Relaxed structures: Co3Ni

In Co3Ni, one Ni atom in 6 was replaced by W or Pt. All runs used one cell of 24 atoms, in which the atoms and the lattice relaxed.

W substituting for Ni in Co3Ni (P63/mmc), 1 in 6, spin-polarized, relaxed in PBEsol:
{"group": "R32", "cell": {"a": 8.574, "c": 11.943}, "sites": [["Co", "9d", 0, 0.5007, 0], ["Co", "9e", 0, 0.1666, 0.5], ["Co", "18f", 0.0009, 0.1715, 0.1681], ["Co", "18f", 0.0053, 0.5021, 0.3327], ["Ni", "6c", 0, 0, 0.3321], ["Ni", "9e", 0, 0.6653, 0.5], ["W", "3a", 0, 0, 0]]}

Pt substituting for Ni in Co3Ni (P63/mmc), 1 in 6, spin-polarized, relaxed in PBEsol:
{"group": "R32", "cell": {"a": 8.581, "c": 11.993}, "sites": [["Co", "9d", 0, 0.1671, 0], ["Co", "9e", 0, 0.5001, 0.5], ["Co", "18f", 0.0006, 0.1718, 0.6697], ["Co", "18f", 0.006, 0.5015, 0.8328], ["Ni", "6c", 0, 0, 0.1666], ["Ni", "9d", 0, 0.6666, 0], ["Pt", "3b", 0, 0, 0.5]]}
